Relaxed structures: ZrPtZnIn

The outermost plane of In on both faces of a (110) film of ZrPtZnIn was replaced by Al, Cd or Sn. The film has 16 atoms in its cell. They relaxed, at the in-plane lattice that an earlier step gave it.

A (110) film of ZrPtZnIn, about 9 Å thick, relaxed in PBEsol:
16
Lattice="6.5467 0 0 0 4.6292 0 0 0 19.9443" pbc="T T F"
Zn 1.623 0 5.953
In 0.038 2.315 6.306
Zr 3.235 2.315 6.635
Pt 4.859 0 6.789
Zn 4.995 2.315 8.716
Zr 0.071 0 8.787
Pt 1.626 2.315 8.824
In 3.193 0 8.883
Pt 4.9 0 11.12
In 6.466 2.315 11.061
Zn 1.722 0 11.229
Zr 3.345 2.315 11.158
Pt 1.585 2.315 13.155
Zr 6.509 0 13.309
In 3.312 0 13.639
Zn 4.896 2.315 13.991

A (110) film of ZrPtZnIn, about 9 Å thick, relaxed in r2SCAN:
16
Lattice="6.5467 0 0 0 4.6292 0 0 0 19.9443" pbc="T T F"
Zn 1.599 0 5.832
In 0.034 2.315 6.257
Zr 3.226 2.315 6.586
Pt 4.867 0 6.756
Zn 4.982 2.315 8.703
Zr 0.081 0 8.761
Pt 1.638 2.315 8.806
In 3.213 0 8.879
Pt 4.911 0 11.138
In 6.486 2.315 11.066
Zn 1.709 0 11.241
Zr 3.355 2.315 11.184
Pt 1.594 2.315 13.189
Zr 6.499 0 13.358
In 3.308 0 13.687
Zn 4.872 2.315 14.112

A (110) film of ZrPtZnIn, about 9 Å thick, with Al for the outermost In, relaxed in PBEsol:
16
Lattice="6.5467 0 0 0 4.6292 0 0 0 21.0375" pbc="T T F"
Zn 1.309 0 6.542
Al 0.05 2.315 7.084
Zr 3.203 2.315 7.173
Pt 5.079 0 7.356
Zn 5.052 2.315 9.205
Pt 1.609 2.315 9.31
Zr 0.103 0 9.425
In 3.236 0 9.366
Zr 3.377 2.315 11.612
Pt 4.882 0 11.728
In 6.509 2.315 11.671
Zn 1.779 0 11.832
Pt 1.806 2.315 13.681
Zr 6.476 0 13.865
Al 3.323 0 13.954
Zn 4.582 2.315 14.495

A (110) film of ZrPtZnIn, about 9 Å thick, with Al for the outermost In, relaxed in r2SCAN:
16
Lattice="6.5467 0 0 0 4.6292 0 0 0 21.0375" pbc="T T F"
Zn 1.272 0 6.441
Al 0.051 2.315 7.052
Zr 3.19 2.315 7.122
Pt 5.092 0 7.321
Zn 5.041 2.315 9.181
Pt 1.623 2.315 9.292
Zr 0.114 0 9.399
In 3.258 0 9.364
Zr 3.388 2.315 11.639
Pt 4.896 0 11.746
In 6.531 2.315 11.674
Zn 1.767 0 11.857
Pt 1.819 2.315 13.717
Zr 6.463 0 13.915
Al 3.324 0 13.985
Zn 4.545 2.315 14.597

A (110) film of ZrPtZnIn, about 9 Å thick, with Cd for the outermost In, relaxed in PBEsol:
16
Lattice="6.5467 0 0 0 4.6292 0 0 0 21.0375" pbc="T T F"
Zn 1.55 0 6.617
Cd 0.035 2.315 6.94
Zr 3.243 2.315 7.187
Pt 4.839 0 7.323
Zr 0.086 0 9.31
Zn 4.989 2.315 9.262
In 3.21 0 9.439
Pt 1.688 2.315 9.423
Pt 4.961 0 11.614
In 6.483 2.315 11.599
Zr 3.359 2.315 11.728
Zn 1.716 0 11.776
Pt 1.566 2.315 13.715
Zr 6.516 0 13.85
Cd 3.308 0 14.097
Zn 4.824 2.315 14.42

A (110) film of ZrPtZnIn, about 9 Å thick, with Cd for the outermost In, relaxed in r2SCAN:
16
Lattice="6.5467 0 0 0 4.6292 0 0 0 21.0375" pbc="T T F"
Zn 1.514 0 6.479
Cd 0.034 2.315 6.851
Zr 3.209 2.315 7.142
Pt 4.858 0 7.287
Zn 4.994 2.315 9.226
Zr 0.104 0 9.29
In 3.232 0 9.43
Pt 1.693 2.315 9.411
Pt 4.967 0 11.627
In 6.506 2.315 11.608
Zr 3.378 2.315 11.747
Zn 1.721 0 11.811
Pt 1.585 2.315 13.75
Zr 6.482 0 13.896
Cd 3.307 0 14.187
Zn 4.788 2.315 14.558

A (110) film of ZrPtZnIn, about 9 Å thick, with Sn for the outermost In, relaxed in PBEsol:
16
Lattice="6.5467 0 0 0 4.6292 0 0 0 21.0375" pbc="T T F"
Zn 1.721 0 6.514
Sn 0.052 2.315 6.818
Zr 3.261 2.315 7.201
Pt 4.847 0 7.301
Pt 1.549 2.315 9.319
Zn 5.002 2.315 9.286
Zr 0.037 0 9.359
In 3.172 0 9.406
In 6.445 2.315 11.632
Pt 4.823 0 11.718
Zr 3.311 2.315 11.678
Zn 1.728 0 11.752
Pt 1.574 2.315 13.737
Zr 6.534 0 13.836
Sn 3.325 0 14.219
Zn 4.994 2.315 14.523

A (110) film of ZrPtZnIn, about 9 Å thick, with Sn for the outermost In, relaxed in r2SCAN:
16
Lattice="6.5467 0 0 0 4.6292 0 0 0 21.0375" pbc="T T F"
Zn 1.708 0 6.393
Sn 0.055 2.315 6.779
Zr 3.254 2.315 7.154
Pt 4.849 0 7.266
Zr 0.042 0 9.338
Pt 1.555 2.315 9.302
Zn 4.992 2.315 9.274
In 3.185 0 9.397
In 6.458 2.315 11.64
Pt 4.829 0 11.736
Zr 3.315 2.315 11.7
Zn 1.719 0 11.763
Pt 1.575 2.315 13.771
Zr 6.528 0 13.884
Sn 3.328 0 14.259
Zn 4.981 2.315 14.645
